Relaxed structures: Zr2AuZn

In Zr2AuZn, every Zn atom was replaced by Cu, Ga or Ag. Each began in the structure of Zr2AuZn, and the atoms and the lattice relaxed within its symmetry.

Zr2AuZn (Pmm2), relaxed in PBEsol:
{"group": "Pmm2", "cell": {"a": 3.023, "b": 4.797, "c": 5.089}, "sites": [["Au", "1c", 0.5, 0, 0.5321], ["Zn", "1d", 0.5, 0.5, 0.8912], ["Zr", "1a", 0, 0, 0.0022], ["Zr", "1b", 0, 0.5, 0.3949]]}

Zr2AuCu (Pmm2), relaxed in PBEsol:
{"group": "Pmm2", "cell": {"a": 3.136, "b": 4.625, "c": 4.968}, "sites": [["Au", "1c", 0.5, 0, 0.5237], ["Cu", "1d", 0.5, 0.5, 0.8869], ["Zr", "1a", 0, 0, 0.9949], ["Zr", "1b", 0, 0.5, 0.415]]}

Zr2AuGa (Pmm2), unstable to distortion according to a learned potential, relaxed in PBEsol:
{"group": "Pmm2", "cell": {"a": 3.048, "b": 4.86, "c": 5.044}, "sites": [["Au", "1c", 0.5, 0, 0.5262], ["Ga", "1d", 0.5, 0.5, 0.9007], ["Zr", "1a", 0, 0, 0.9998], ["Zr", "1b", 0, 0.5, 0.3938]]}

Zr2AuAg (Pmm2), relaxed in PBEsol:
{"group": "Pmm2", "cell": {"a": 3.002, "b": 4.871, "c": 5.189}, "sites": [["Ag", "1d", 0.5, 0.5, 0.8835], ["Au", "1c", 0.5, 0, 0.5265], ["Zr", "1a", 0, 0, 0.0086], ["Zr", "1b", 0, 0.5, 0.4018]]}

Zr2AuAg (Pmm2), held on the lattice of Zr2AuZn, relaxed in r2SCAN:
{"group": "Pmm2", "cell": {"a": 3.079, "b": 4.841, "c": 5.109}, "sites": [["Ag", "1d", 0.5, 0.5, 0.8884], ["Au", "1c", 0.5, 0, 0.5211], ["Zr", "1a", 0, 0, 0.0032], ["Zr", "1b", 0, 0.5, 0.4078]]}

Zr2AuAg (Pmm2), held on the lattice of Zr2AuZn, relaxed in PBEsol:
{"group": "Pmm2", "cell": {"a": 3.023, "b": 4.798, "c": 5.089}, "sites": [["Ag", "1d", 0.5, 0.5, 0.8842], ["Au", "1c", 0.5, 0, 0.5258], ["Zr", "1a", 0, 0, 0.0087], ["Zr", "1b", 0, 0.5, 0.4019]]}
